Relaxed structures: GeSi7

In GeSi7, every Ge atom was replaced by C or Sn. Each began in the structure of GeSi7, and the atoms and the lattice relaxed within its symmetry.

CSi7 (R3), relaxed in PBE (VASP):
{"group": "R3", "cell": {"a": 8.829, "c": 5.669}, "sites": [["C", "3a", 0, 0, 0.813], ["Si", "3a", 0, 0, 0.1499], ["Si", "9b", 0.0422, 0.2714, 0.2527], ["Si", "9b", 0.1168, 0.6807, 0.4263]]}

SnSi7 (R3), relaxed in PBE (VASP):
{"group": "R3", "cell": {"a": 9.735, "c": 5.814}, "sites": [["Si", "3a", 0, 0, 0.2436], ["Si", "9b", 0.0251, 0.2618, 0.2683], ["Si", "9b", 0.0917, 0.7103, 0.3888], ["Sn", "3a", 0, 0, 0.7853]]}

SnSi7 (R3), held on the lattice of GeSi7, relaxed in PBE (VASP):
{"group": "R3", "cell": {"a": 9.482, "c": 5.794}, "sites": [["Si", "3a", 0, 0, 0.2475], ["Si", "9b", 0.0196, 0.2598, 0.2667], ["Si", "9b", 0.0908, 0.7106, 0.3873], ["Sn", "3a", 0, 0, 0.7906]]}
